Computed properties of Al2Se2Te (R-3m)

This crystal was modelled from Ga2Se2Te (R-3m; itself made from Sb2Se2Te by substitution) by replacing Ga by Al.

How was it computed?
We optimised the atoms and lattice with plane-wave r2SCAN+D3(BJ) in our DFT code, keeping the symmetry. For comparison we relaxed it with PBE+D3(BJ) (our DFT code).

Computing times, on virtual CPUs of a shared Intel Xeon (Granite Rapids) server
Method | k-points | One run
r2SCAN+D3(BJ) (our DFT code) | 12×12×12 | 3.1 min on 1 CPU
r2SCAN+D3(BJ) (VASP) | 12×12×12 | not given
PBE+D3(BJ) (our DFT code) | 12×12×12 | 3.4 min on 1 CPU
r2SCAN+D3(BJ) (VASP, second run) | 12×12×12 | not given
HSEsol (our DFT code) | 7×7×7 | 3.3 min on 2 CPUs
One run is the wall time to compute the 5-atom cell from scratch, at fixed geometry with those k-points, plus any analysis of its bands, orbitals and charges, which differs between methods.

The density of states is a broadened average over interpolated bands, and can be 20% or more from the value at the Fermi level itself.

Where are the atoms?
The crystal is trigonal (R-3m). Its primitive cell in fractional coordinates:
a, b, c = 3.759, 3.759, 9.713 Å; α, β, γ = 101.16°, 101.16°, 60°
Al 0.5979 0.5979 0.7936
Al 0.4021 0.4021 0.2064
Se 0.2232 0.2232 0.6695
Se 0.7768 0.7768 0.3305
Te 0 0 0

What does the calculation predict?
Method | Formation energy (eV/atom) | Volume per atom (Å³) | Density of states at E_F (states/eV per atom)
r2SCAN+D3(BJ) | −0.734 | 23.17 | 0.13
PBE+D3(BJ) | −0.628 | 22.75 | 0.17

It has no band gap in r2SCAN+D3(BJ).

What is known of its stability?
At 0 K, local-orbital PBE+D3 in the program CP2K finds it unstable, with imaginary vibration at the zone centre (down to 41i cm⁻¹).